Relaxed structures: MnSe

In MnSe, one Mn atom in 16 was replaced by Al, Fe or Cu. All runs used one cell of 32 atoms, in which the atoms and the lattice relaxed.

MnSe (I-4m2), spin-polarized, relaxed in r2SCAN:
{"group": "I-4m2", "cell": {"a": 4.156, "c": 5.773}, "sites": [["Mn", "2a", 0, 0, 0], ["Se", "2d", 0, 0.5, 0.75]]}

MnSe (I-4m2), spin-polarized, relaxed in r2SCAN+rVV10:
{"group": "I-4m2", "cell": {"a": 4.139, "c": 5.73}, "sites": [["Mn", "2a", 0, 0, 0], ["Se", "2d", 0, 0.5, 0.75]]}

Al substituting for Mn in MnSe (I-4m2), 1 in 16, spin-polarized, relaxed in r2SCAN:
{"group": "I-42m", "cell": {"a": 11.709, "c": 11.524}, "sites": [["Al", "2a", 0, 0, 0], ["Mn", "2b", 0, 0, 0.5], ["Mn", "4c", 0, 0.5, 0], ["Mn", "8i", 0.2486, 0.2486, 0.9977], ["Mn", "16j", 0.0032, 0.25, 0.7498], ["Se", "8i", 0.1192, 0.1192, 0.1206], ["Se", "8i", 0.1266, 0.1266, 0.6231], ["Se", "16j", 0.1239, 0.3738, 0.3738]]}

Al substituting for Mn in MnSe (I-4m2), 1 in 16, spin-polarized, relaxed in PBEsol:
{"group": "I-42m", "cell": {"a": 11.487, "c": 11.095}, "sites": [["Al", "2a", 0, 0, 0], ["Mn", "2b", 0, 0, 0.5], ["Mn", "4c", 0, 0.5, 0], ["Mn", "8i", 0.2477, 0.2477, 0.9979], ["Mn", "16j", 0.0043, 0.2508, 0.7488], ["Se", "8i", 0.1215, 0.1215, 0.1245], ["Se", "8i", 0.1269, 0.1269, 0.6217], ["Se", "16j", 0.1236, 0.3739, 0.3743]]}

Al substituting for Mn in MnSe (I-4m2), 1 in 16, spin-polarized, relaxed in r2SCAN+rVV10:
{"group": "I-42m", "cell": {"a": 11.661, "c": 11.442}, "sites": [["Al", "2a", 0, 0, 0], ["Mn", "2b", 0, 0, 0.5], ["Mn", "4c", 0, 0.5, 0], ["Mn", "8i", 0.2484, 0.2484, 0.9979], ["Mn", "16j", 0.0031, 0.25, 0.7496], ["Se", "8i", 0.1194, 0.1194, 0.1211], ["Se", "8i", 0.1267, 0.1267, 0.6229], ["Se", "16j", 0.124, 0.3739, 0.3739]]}

Fe substituting for Mn in MnSe (I-4m2), 1 in 16, spin-polarized, relaxed in r2SCAN:
{"group": "I-42m", "cell": {"a": 11.744, "c": 11.495}, "sites": [["Fe", "2a", 0, 0, 0], ["Mn", "2b", 0, 0, 0.5], ["Mn", "4c", 0, 0.5, 0], ["Mn", "8i", 0.2499, 0.2499, 0.4996], ["Mn", "16j", 0.0005, 0.2487, 0.2482], ["Se", "8i", 0.1228, 0.1228, 0.1205], ["Se", "8i", 0.125, 0.125, 0.6255], ["Se", "16j", 0.1245, 0.3744, 0.3742]]}

Fe substituting for Mn in MnSe (I-4m2), 1 in 16, spin-polarized, relaxed in PBEsol:
{"group": "I-42m", "cell": {"a": 11.47, "c": 11.088}, "sites": [["Fe", "2a", 0, 0, 0], ["Mn", "2b", 0, 0, 0.5], ["Mn", "4c", 0, 0.5, 0], ["Mn", "8i", 0.2489, 0.2489, 0.0007], ["Mn", "16j", 0.0009, 0.2489, 0.2491], ["Se", "8i", 0.1214, 0.1214, 0.1218], ["Se", "8i", 0.1254, 0.1254, 0.6249], ["Se", "16j", 0.1252, 0.3748, 0.3744]]}

Fe substituting for Mn in MnSe (I-4m2), 1 in 16, spin-polarized, relaxed in r2SCAN+rVV10:
{"group": "I-42m", "cell": {"a": 11.696, "c": 11.409}, "sites": [["Fe", "2a", 0, 0, 0], ["Mn", "2b", 0, 0, 0.5], ["Mn", "4c", 0, 0.5, 0], ["Mn", "8i", 0.2498, 0.2498, 0.4997], ["Mn", "16j", 0.0006, 0.2487, 0.2482], ["Se", "8i", 0.1228, 0.1228, 0.1205], ["Se", "8i", 0.125, 0.125, 0.6256], ["Se", "16j", 0.1245, 0.3744, 0.3742]]}

Cu substituting for Mn in MnSe (I-4m2), 1 in 16, spin-polarized, relaxed in r2SCAN:
{"group": "I-42m", "cell": {"a": 11.75, "c": 11.392}, "sites": [["Cu", "2a", 0, 0, 0], ["Mn", "2b", 0, 0, 0.5], ["Mn", "4c", 0, 0.5, 0], ["Mn", "8i", 0.2487, 0.2487, 0.5007], ["Mn", "16j", 0.0018, 0.2478, 0.2453], ["Se", "8i", 0.1222, 0.1222, 0.1162], ["Se", "8i", 0.1242, 0.1242, 0.6279], ["Se", "16j", 0.124, 0.3735, 0.3737]]}

Cu substituting for Mn in MnSe (I-4m2), 1 in 16, spin-polarized, relaxed in PBEsol:
{"group": "I-42m", "cell": {"a": 11.41, "c": 11.126}, "sites": [["Cu", "2a", 0, 0, 0], ["Mn", "2b", 0, 0, 0.5], ["Mn", "4c", 0, 0.5, 0], ["Mn", "8i", 0.2492, 0.2492, 0.0032], ["Mn", "16j", 0.0027, 0.2491, 0.2481], ["Se", "8i", 0.1222, 0.1222, 0.1203], ["Se", "8i", 0.1247, 0.1247, 0.6274], ["Se", "16j", 0.1252, 0.3742, 0.8749]]}

Cu substituting for Mn in MnSe (I-4m2), 1 in 16, spin-polarized, relaxed in r2SCAN+rVV10:
{"group": "I-42m", "cell": {"a": 11.701, "c": 11.308}, "sites": [["Cu", "2a", 0, 0, 0], ["Mn", "2b", 0, 0, 0.5], ["Mn", "4c", 0, 0.5, 0], ["Mn", "8i", 0.2486, 0.2486, 0.5009], ["Mn", "16j", 0.0021, 0.2478, 0.2452], ["Se", "8i", 0.1222, 0.1222, 0.1159], ["Se", "8i", 0.1241, 0.1241, 0.6282], ["Se", "16j", 0.1241, 0.3736, 0.3737]]}
